Relaxed structures: TaS2

The amount of O in TaS2 was varied, by putting it in place of one S atom in cells of 27, 12 and 6 atoms. In each cell the atoms and the lattice relaxed.

TaS2 (P-3m1), relaxed in LDA (Quantum ESPRESSO):
{"group": "P-3m1", "cell": {"a": 3.29, "c": 5.719}, "sites": [["S", "2d", "1/3", "2/3", 0.268], ["Ta", "1a", 0, 0, 0]]}

O substituting for S in TaS2 (P-3m1), 5.56% O, relaxed in r2SCAN+D3(BJ) (our DFT code) (doubtful: the cells may differ in a second way, such as a distortion that only some of them made, so their differences needn't come from the stated change):
{"group": "R3m", "cell": {"a": 10.027, "c": 17.9}, "sites": [["O", "3a", 0, 0, 0.152], ["S", "3a", 0, 0, 0.5301], ["S", "3a", 0, 0, 0.8732], ["S", "9b", 0.1078, 0.5539, 0.0306], ["S", "9b", 0.1081, 0.5541, 0.3588], ["S", "9b", 0.1084, 0.5542, 0.6919], ["S", "18c", 0.004, 0.3363, 0.8644], ["Ta", "9b", 0.2043, 0.1021, 0.781], ["Ta", "9b", 0.2201, 0.4402, 0.7782], ["Ta", "9b", 0.2206, 0.4412, 0.1123]]}

O substituting for S in TaS2 (P-3m1), 5.56% O, relaxed in rVV10 (our DFT code) (doubtful: the cells may differ in a second way, such as a distortion that only some of them made, so their differences needn't come from the stated change):
{"group": "R3m", "cell": {"a": 10.15, "c": 17.978}, "sites": [["O", "3a", 0, 0, 0.1521], ["S", "3a", 0, 0, 0.5311], ["S", "3a", 0, 0, 0.8737], ["S", "9b", 0.1081, 0.554, 0.0295], ["S", "9b", 0.1082, 0.5541, 0.6911], ["S", "9b", 0.1085, 0.5543, 0.3579], ["S", "18c", 0.0038, 0.3365, 0.8655], ["Ta", "9b", 0.2056, 0.1028, 0.781], ["Ta", "9b", 0.2196, 0.4392, 0.7783], ["Ta", "9b", 0.2207, 0.4414, 0.1122]]}

O substituting for S in TaS2 (P-3m1), 5.56% O, relaxed in SCAN+rVV10 (VASP) (doubtful: the cells may differ in a second way, such as a distortion that only some of them made, so their differences needn't come from the stated change):
{"group": "R3m", "cell": {"a": 10.002, "c": 18.037}, "sites": [["O", "3a", 0, 0, 0.1513], ["S", "3a", 0, 0, 0.5291], ["S", "3a", 0, 0, 0.8734], ["S", "9b", 0.107, 0.5535, 0.0312], ["S", "9b", 0.108, 0.554, 0.3594], ["S", "9b", 0.1083, 0.5542, 0.6927], ["S", "18c", 0.0037, 0.3364, 0.8636], ["Ta", "9b", 0.2018, 0.1009, 0.7813], ["Ta", "9b", 0.2195, 0.4391, 0.7786], ["Ta", "9b", 0.2209, 0.4418, 0.1116]]}

O substituting for S in TaS2 (P-3m1), 5.56% O, relaxed in HSE06+D3(BJ) (our DFT code) (doubtful: the cells may differ in a second way, such as a distortion that only some of them made, so their differences needn't come from the stated change):
{"group": "R3m", "cell": {"a": 9.87, "c": 17.174}, "sites": [["O", "3a", 0, 0, 0.1547], ["S", "3a", 0, 0, 0.5348], ["S", "3a", 0, 0, 0.8767], ["S", "9b", 0.1083, 0.5542, 0.0262], ["S", "9b", 0.1084, 0.5542, 0.3542], ["S", "9b", 0.1087, 0.5544, 0.6884], ["S", "18c", 0.003, 0.3356, 0.8687], ["Ta", "9b", 0.2052, 0.1026, 0.7807], ["Ta", "9b", 0.2191, 0.4383, 0.7784], ["Ta", "9b", 0.2211, 0.4421, 0.1125]]}

O substituting for S in TaS2 (P-3m1), 5.56% O, relaxed in LDA (SIESTA) (doubtful: the cells may differ in a second way, such as a distortion that only some of them made, so their differences needn't come from the stated change):
{"group": "R3m", "cell": {"a": 9.833, "c": 17.101}, "sites": [["O", "3a", 0, 0, 0.1546], ["S", "3a", 0, 0, 0.5356], ["S", "3a", 0, 0, 0.875], ["S", "9b", 0.1086, 0.5543, 0.6876], ["S", "9b", 0.1091, 0.5545, 0.0251], ["S", "9b", 0.1099, 0.5549, 0.3543], ["S", "18c", 0.0034, 0.3356, 0.8697], ["Ta", "9b", 0.2116, 0.1058, 0.7806], ["Ta", "9b", 0.2194, 0.4389, 0.7782], ["Ta", "9b", 0.2208, 0.4415, 0.1129]]}

O substituting for S in TaS2 (P-3m1), 12.5% O, relaxed in r2SCAN+D3(BJ) (our DFT code):
{"group": "P3m1", "cell": {"a": 6.627, "c": 5.956}, "sites": [["O", "1a", 0, 0, 0.1605], ["S", "1b", "1/3", "2/3", 0.7622], ["S", "3d", 0.002, 0.501, 0.2674], ["S", "3d", 0.3331, 0.1666, 0.7454], ["Ta", "1c", "2/3", "1/3", 0.0077], ["Ta", "3d", 0.1631, 0.3263, 0.0105]]}

O substituting for S in TaS2 (P-3m1), 12.5% O, relaxed in rVV10 (our DFT code):
{"group": "P3m1", "cell": {"a": 6.71, "c": 5.973}, "sites": [["O", "1c", "2/3", "1/3", 0.1631], ["S", "1a", 0, 0, 0.7591], ["S", "3d", 0.1657, 0.3314, 0.2708], ["S", "3d", 0.5001, 0.0003, 0.7421], ["Ta", "1b", "1/3", "2/3", 0.0075], ["Ta", "3d", 0.3401, 0.1701, 0.0105]]}

O substituting for S in TaS2 (P-3m1), 12.5% O, relaxed in SCAN+rVV10 (VASP):
{"group": "P3m1", "cell": {"a": 6.608, "c": 6.004}, "sites": [["O", "1a", 0, 0, 0.1593], ["S", "1b", "1/3", "2/3", 0.7641], ["S", "3d", 0.0021, 0.5011, 0.2651], ["S", "3d", 0.3332, 0.1666, 0.7474], ["Ta", "1c", "2/3", "1/3", 0.0076], ["Ta", "3d", 0.1632, 0.3265, 0.0105]]}

O substituting for S in TaS2 (P-3m1), 12.5% O, relaxed in HSE06+D3(BJ) (our DFT code):
{"group": "P3m1", "cell": {"a": 6.528, "c": 5.713}, "sites": [["O", "1a", 0, 0, 0.172], ["S", "1b", "1/3", "2/3", 0.7502], ["S", "3d", 0.0022, 0.5011, 0.28], ["S", "3d", 0.3319, 0.166, 0.7325], ["Ta", "1c", "2/3", "1/3", 0.0067], ["Ta", "3d", 0.1631, 0.3262, 0.0111]]}

O substituting for S in TaS2 (P-3m1), 12.5% O, relaxed in LDA (SIESTA):
{"group": "P3m1", "cell": {"a": 6.511, "c": 5.707}, "sites": [["O", "1c", "2/3", "1/3", 0.1714], ["S", "1a", 0, 0, 0.7475], ["S", "3d", 0.0001, 0.5, 0.733], ["S", "3d", 0.1655, 0.3309, 0.2807], ["Ta", "1b", "1/3", "2/3", 0.0081], ["Ta", "3d", 0.3399, 0.1699, 0.0106]]}

O substituting for S in TaS2 (P-3m1), 25% O, relaxed in r2SCAN+D3(BJ) (our DFT code):
6
Lattice="3.279 0 0 -1.6395 2.8397 0 0 0 11.2322" pbc="T T T"
Ta 0 0 0.306
O 0 1.893 1.248
S 1.64 0.947 3.961
Ta 0 0 5.516
S 0 1.893 7.068
S 1.64 0.947 9.982

O substituting for S in TaS2 (P-3m1), 25% O, relaxed in rVV10 (our DFT code):
6
Lattice="3.3225 0 0 -1.6613 2.8774 0 0 0 11.2855" pbc="T T T"
Ta 0 0 0.314
O 0 1.918 1.271
S 1.661 0.959 3.96
Ta 0 0 5.538
S 0 1.918 7.114
S 1.661 0.959 10.017

O substituting for S in TaS2 (P-3m1), 25% O, relaxed in LDA (Quantum ESPRESSO):
6
Lattice="3.2167 0 0 -1.6084 2.7857 0 0 0 10.9715" pbc="T T T"
Ta 0 0 0.274
O 0 1.857 1.218
S 1.608 0.929 3.858
Ta 0 0 5.422
S 0 1.857 6.982
S 1.608 0.929 9.675

O substituting for S in TaS2 (P-3m1), 25% O, relaxed in SCAN+rVV10 (VASP):
6
Lattice="3.2713 0 0 -1.6356 2.833 0 0 0 11.2898" pbc="T T T"
Ta 0 0 0.309
O 0 1.889 1.255
S 1.636 0.944 3.987
Ta 0 0 5.541
S 0 1.889 7.09
S 1.636 0.944 10.043

O substituting for S in TaS2 (P-3m1), 25% O, relaxed in HSE06+D3(BJ) (our DFT code):
6
Lattice="3.2309 0 0 -1.6154 2.798 0 0 0 10.8743" pbc="T T T"
Ta 0 0 0.272
O 0 1.865 1.238
S 1.615 0.933 3.803
Ta 0 0 5.366
S 0 1.865 6.927
S 1.615 0.933 9.58
